Monoclinic Nb5VCr2 from first principles

This crystal was modelled from V3Cr (Immm) by replacing 83.3% of the V by Nb in an ordered pattern.

Structure relaxed by PBEsol in our DFT code. Relaxed separately: the hybrid HSE06 (our DFT code) and the machine-learned potential PET-OMat-S.

Computing times, on virtual CPUs of a shared AMD EPYC server
Method | k-points | One run
PBEsol (our DFT code) | 12×12×11 | 2.4 min on 2 CPUs
r2SCAN (our DFT code) | 12×12×11 | 2.6 min on 2 CPUs
HSE06 (our DFT code) | 10×10×9 | 1.8 min on 16 CPUs
RPA@r2SCAN (VASP) | n/a | not given
PET-OMat-S | n/a | under 1 s on 1 CPU
One run is the wall time to compute the 8-atom cell from scratch, at fixed geometry with those k-points, plus any analysis of its bands, orbitals and charges, which differs between methods. The RPA's time for a cell covers about twenty starts of its program, on the primitive cell and several k-meshes, which count as one run.

The properties listed below are for a state with no moment on Cr. HSE06 tends to make a metal's bands too wide and its moments too large, so a GGA is often nearer to measurement. The density of states is a broadened average over interpolated bands, and can be 20% or more from the value at the Fermi level itself. The k-mesh alone changes the proportions of a cell here by 4.2%, so axial ratios and single lattice constants are uncertain by about that much.

The crystal is monoclinic (C2). Its primitive cell in POSCAR format:
Nb5VCr2
1.0
-1.5296 -2.216 4.4314
1.5296 2.216 4.4314
-3.1681 4.5075 0
Nb V Cr
5 1 2
Direct
0.9992 0.9986 0.0048
0.4986 0.4992 0.4952
0.511 0.011 0.25
0.0132 0.5132 0.75
0.4887 0.9887 0.75
0.9834 0.4834 0.25
0.9992 0.0066 0.4964
0.5066 0.4992 0.0036

Formation energy (eV/atom): PBEsol gives 0.077, HSE06 gives 0.295, PET-OMat-S gives 0.087
Volume per atom (Å³): PBEsol gives 15.42, HSE06 gives 15.73, PET-OMat-S gives 16.09
Bulk modulus (GPa): PBEsol gives 197, PET-OMat-S gives 182
Density of states within 0.4 eV of E_F (states/eV per atom): PBEsol gives 1.12, HSE06 gives 0.68
Shear modulus (GPa): PBEsol gives 35, PET-OMat-S gives 24
Debye temperature from elasticity (K): PBEsol gives 278, PET-OMat-S gives 232

It has no band gap in PBEsol, and the states at the Fermi level are mainly Nb d and Cr d. It has none in HSE06 either.

At 0 K, PBEsol finds no imaginary vibration at the zone centre. In PBEsol it is unstable against its elements. The RPA's numerical error is about 5 meV per atom in a crystal with a clear gap and 15 in one without, or at times three times that, so it doesn't resolve smaller differences. Its formation energies count from magnetic elements whose own energies can be 0.1 to 0.2 eV per atom off. In RPA@r2SCAN (VASP), at the PBEsol geometry and so with some strain energy, this crystal's formation energy from the elements is 0.074 eV/atom, and its energy of mixing from V3Cr and Nb3Cr in the Immm structure is 12.4 meV/atom.